Ga6P5As (C2)

The starting structure is that of GaP (F-43m), with 1/6 of the P replaced by As in one ordered arrangement.

Method
VASP relaxed the cell in PBE, with PBE PAW potentials (P, Ga_d, As), a 450 eV cutoff, Gaussian smearing of 0.02 eV. That geometry also served for the hybrid HSE06@PBE (GPAW). A copy was also relaxed with the machine-learned potential MACE-MPA-0.

Computing times, on virtual CPUs of a shared server
Method | k-points | One run
PBE (VASP) | 5×5×3 | not given
GLLB-SC (GPAW) | 5×5×3 | 2.4 min on 2 CPUs
HSE06@PBE (GPAW) | 3×3×2 | 90 s on 2 CPUs
MACE-MPA-0 | n/a | under 1 s on 1 CPU
One run is the wall time to compute the 12-atom cell from scratch, at fixed geometry with those k-points, plus any analysis of its bands, orbitals and charges, which differs between methods.

The formation energy's elemental references include orthorhombic P.

Structure
The crystal is monoclinic (C2). Its primitive cell in POSCAR format:
Ga6P5As
1.0
6.1977 -2.7695 -0.0012
6.1977 2.7695 -0.0012
-2.4805 0 7.4425
P Ga As
5 6 1
Direct
0.0834 0.25 0.3312
0.0845 0.2504 0.8358
0.4168 0.5832 0
0.7496 0.9155 0.1642
0.75 0.9166 0.6688
0.3294 0.0121 0.586
0.3358 0.9986 0.083
0.6721 0.3268 0.244
0.9879 0.6706 0.414
0.6732 0.3279 0.756
0.0014 0.6642 0.917
0.4161 0.5839 0.5

Stability
At 0 K, PBE finds no imaginary vibration at the zone centre.

Properties
Band gap (eV): PBE gives 1.32, HSE06@PBE gives 2.14
Formation energy (eV/atom): PBE gives −0.406, MACE-MPA-0 gives −0.420
Volume per atom (Å³): PBE gives 21.29, MACE-MPA-0 gives 21.31
Bulk modulus (GPa): PBE gives 74, MACE-MPA-0 gives 80

In PBE the gap is direct; the conduction edge is mainly Ga s and P s.

Experiment
The measured highest zone-centre phonon is 360 cm⁻¹ at 300 K (Chen, 1965; on samples of about this composition whose sites are disordered), while PBE gives 367 cm⁻¹.